Relaxed structures: MgCdSSe

Biaxial strain was applied to MgCdSSe in the (10-10) plane. Positive strain is tensile. Indices refer to the conventional cell of the ordered crystal (P3m1). The atoms and the rest of the lattice relaxed, so that the only stress is the imposed one.

MgCdSSe (P3m1), relaxed in PBE (our DFT code):
{"group": "P3m1", "cell": {"a": 4.21, "c": 6.865}, "sites": [["Cd", "1c", "2/3", "1/3", 0.0147], ["Mg", "1a", 0, 0, 0.4853], ["S", "1c", "2/3", "1/3", 0.3886], ["Se", "1a", 0, 0, 0.8654]]}

MgCdSSe (P3m1), relaxed in AM05 (SIESTA):
{"group": "P3m1", "cell": {"a": 4.201, "c": 6.793}, "sites": [["Cd", "1c", "2/3", "1/3", 0.0146], ["Mg", "1a", 0, 0, 0.4836], ["S", "1c", "2/3", "1/3", 0.3879], ["Se", "1a", 0, 0, 0.8678]]}

MgCdSSe (P3m1), -0.8% biaxial strain in the (10-10) plane, relaxed in PBE (our DFT code):
{"group": "Cm", "cell": {"a": 7.352, "b": 4.177, "c": 6.81, "beta": 90.05}, "sites": [["Cd", "2a", 0.1667, 0.5, 0.0141], ["Mg", "2a", 0.0004, 0, 0.4842], ["S", "2a", 0.1689, 0.5, 0.3898], ["Se", "2a", 0.4974, 0.5, 0.8659]]}

MgCdSSe (P3m1), -0.8% biaxial strain in the (10-10) plane, relaxed in r2SCAN (our DFT code):
{"group": "Cm", "cell": {"a": 7.292, "b": 4.143, "c": 6.762, "beta": 90.05}, "sites": [["Cd", "2a", 0.1668, 0.5, 0.0139], ["Mg", "2a", 0.0003, 0, 0.4848], ["S", "2a", 0.1688, 0.5, 0.3895], ["Se", "2a", 0.4974, 0.5, 0.8657]]}

MgCdSSe (P3m1), -0.8% biaxial strain in the (10-10) plane, relaxed in AM05 (SIESTA):
{"group": "Cm", "cell": {"a": 7.338, "b": 4.168, "c": 6.74, "beta": 90.06}, "sites": [["Cd", "2a", 0.1665, 0.5, 0.014], ["Mg", "2a", 0.0005, 0, 0.4824], ["S", "2a", 0.1691, 0.5, 0.3893], ["Se", "2a", 0.4972, 0.5, 0.8683]]}

MgCdSSe (P3m1), -1.6% biaxial strain in the (10-10) plane, relaxed in PBE (our DFT code):
{"group": "Cm", "cell": {"a": 7.413, "b": 4.143, "c": 6.755, "beta": 90.09}, "sites": [["Cd", "2a", 0.1669, 0.5, 0.0135], ["Mg", "2a", 0.0007, 0, 0.4831], ["S", "2a", 0.1709, 0.5, 0.3911], ["Se", "2a", 0.4949, 0.5, 0.8664]]}

MgCdSSe (P3m1), -1.6% biaxial strain in the (10-10) plane, relaxed in r2SCAN (our DFT code):
{"group": "Cm", "cell": {"a": 7.355, "b": 4.11, "c": 6.708, "beta": 90.1}, "sites": [["Cd", "2a", 0.1669, 0.5, 0.0132], ["Mg", "2a", 0.0006, 0, 0.4837], ["S", "2a", 0.171, 0.5, 0.3908], ["Se", "2a", 0.4947, 0.5, 0.8663]]}

MgCdSSe (P3m1), -1.6% biaxial strain in the (10-10) plane, relaxed in AM05 (SIESTA):
{"group": "Cm", "cell": {"a": 7.399, "b": 4.134, "c": 6.686, "beta": 90.09}, "sites": [["Cd", "2a", 0.1664, 0.5, 0.0134], ["Mg", "2a", 0.0009, 0, 0.481], ["S", "2a", 0.1716, 0.5, 0.3908], ["Se", "2a", 0.4945, 0.5, 0.8688]]}

MgCdSSe (P3m1), -2.4% biaxial strain in the (10-10) plane, relaxed in PBE (our DFT code):
{"group": "Cm", "cell": {"a": 7.474, "b": 4.109, "c": 6.7, "beta": 90.15}, "sites": [["Cd", "2a", 0.1667, 0.5, 0.0128], ["Mg", "2a", 0.0012, 0, 0.4818], ["S", "2a", 0.1732, 0.5, 0.3924], ["Se", "2a", 0.4921, 0.5, 0.867]]}

MgCdSSe (P3m1), -2.4% biaxial strain in the (10-10) plane, relaxed in r2SCAN (our DFT code):
{"group": "Cm", "cell": {"a": 7.418, "b": 4.076, "c": 6.653, "beta": 90.15}, "sites": [["Cd", "2a", 0.1671, 0.5, 0.0125], ["Mg", "2a", 0.0009, 0, 0.4824], ["S", "2a", 0.1732, 0.5, 0.3922], ["Se", "2a", 0.4922, 0.5, 0.8669]]}

MgCdSSe (P3m1), -2.4% biaxial strain in the (10-10) plane, relaxed in AM05 (SIESTA):
{"group": "Cm", "cell": {"a": 7.462, "b": 4.1, "c": 6.632, "beta": 90.14}, "sites": [["Cd", "2a", 0.1659, 0.5, 0.0128], ["Mg", "2a", 0.0017, 0, 0.4796], ["S", "2a", 0.1742, 0.5, 0.3923], ["Se", "2a", 0.4915, 0.5, 0.8693]]}

MgCdSSe (P3m1), -2.4% biaxial strain in the (10-10) plane, other dimensions held, relaxed in PBE (our DFT code):
{"group": "Cm", "cell": {"a": 7.293, "b": 4.109, "c": 6.7, "beta": 90.0}, "sites": [["Cd", "2a", 0.1664, 0.5, 0.9853], ["Mg", "2a", 0.0008, 0, 0.5174], ["S", "2a", 0.1705, 0.5, 0.6082], ["Se", "2a", 0.4957, 0.5, 0.1351]]}

MgCdSSe (P3m1), -2.4% biaxial strain in the (10-10) plane, other dimensions held, relaxed in r2SCAN (our DFT code):
{"group": "Cm", "cell": {"a": 7.234, "b": 4.076, "c": 6.653, "beta": 90.0}, "sites": [["Cd", "2a", 0.1665, 0.5, 0.9855], ["Mg", "2a", 0.0006, 0, 0.5168], ["S", "2a", 0.1704, 0.5, 0.6085], ["Se", "2a", 0.4958, 0.5, 0.1352]]}

MgCdSSe (P3m1), -2.4% biaxial strain in the (10-10) plane, other dimensions held, relaxed in AM05 (SIESTA):
{"group": "Cm", "cell": {"a": 7.277, "b": 4.1, "c": 6.632, "beta": 90.0}, "sites": [["Cd", "2a", 0.1659, 0.5, 0.9853], ["Mg", "2a", 0.0011, 0, 0.5196], ["S", "2a", 0.171, 0.5, 0.6082], ["Se", "2a", 0.4954, 0.5, 0.1328]]}
